Ta2W4C3N3 (P3m1)

Ta2W4C3N3 was derived from Nb2W4C3N3 (P3m1; itself made from WN by substitution) by replacing Nb by Ta.

r2SCAN: meta-GGA DFT (our DFT code), gave the structure
HSE06: hybrid DFT (our DFT code), relaxed for itself
PBEsol: plane-wave DFT (our DFT code), relaxed for itself

Computing times, on virtual CPUs of a shared AMD EPYC server
Method | k-points | One run
r2SCAN (our DFT code) | 12×12×2 | 59 s on 1 CPU
PBEsol (our DFT code) | 12×12×2 | 28 s on 1 CPU
TM (VASP) | 12×12×2 | not given
r2SCAN+D3(BJ)-ATM+SOC (our DFT code) | 12×12×2 | 72 s on 2 CPUs
HSE06 (our DFT code) | 11×11×2 | 80 s on 4 CPUs
One run is the wall time to compute the 12-atom cell from scratch, at fixed geometry with those k-points, plus any analysis of its bands, orbitals and charges, which differs between methods.

The formation energy's elemental references include diamond-cubic C. HSE06 tends to make a metal's bands too wide and its moments too large, so a GGA is often nearer to measurement. The density of states is a broadened average over interpolated bands, and can be 20% or more from the value at the Fermi level itself.

The crystal is trigonal (P3m1). Its primitive cell in extended XYZ format, in Å:
12
Lattice="2.9225 0 0 -1.4613 2.531 0 0 0 17.1526" pbc="T T T"
C 1.461 0.844 5.614
C 1.461 0.844 11.348
C 1.461 0.844 14.43
N 1.461 0.844 0.067
N 1.461 0.844 2.812
N 1.461 0.844 8.599
Ta 0 0 7.118
Ta 0 0 12.878
W 0 0 1.439
W 0 0 4.27
W 0 0 10.007
W 0 0 15.758

Property | r2SCAN | HSE06 | PBEsol
Formation energy (eV/atom) | −0.477 | −0.423 | −0.505
Volume per atom (Å³) | 10.57 | 10.45 | 10.43
Bulk modulus (GPa) | 377 | 394 | 381
Density of states within 0.4 eV of E_F (states/eV per atom) | 0.22 | 0.15 | 0.25
Shear modulus (GPa) | 244 | 265 | 240
Debye temperature from elasticity (K) | 599 | 622 | 592

It has no band gap in r2SCAN, and the states at the Fermi level are mainly W d and Ta d. It has none in HSE06 either. Local-orbital PBEsol in the program SIESTA disagrees on the formation energy, giving −0.638 eV/atom.

At 0 K, PBEsol finds no imaginary vibration at the zone centre.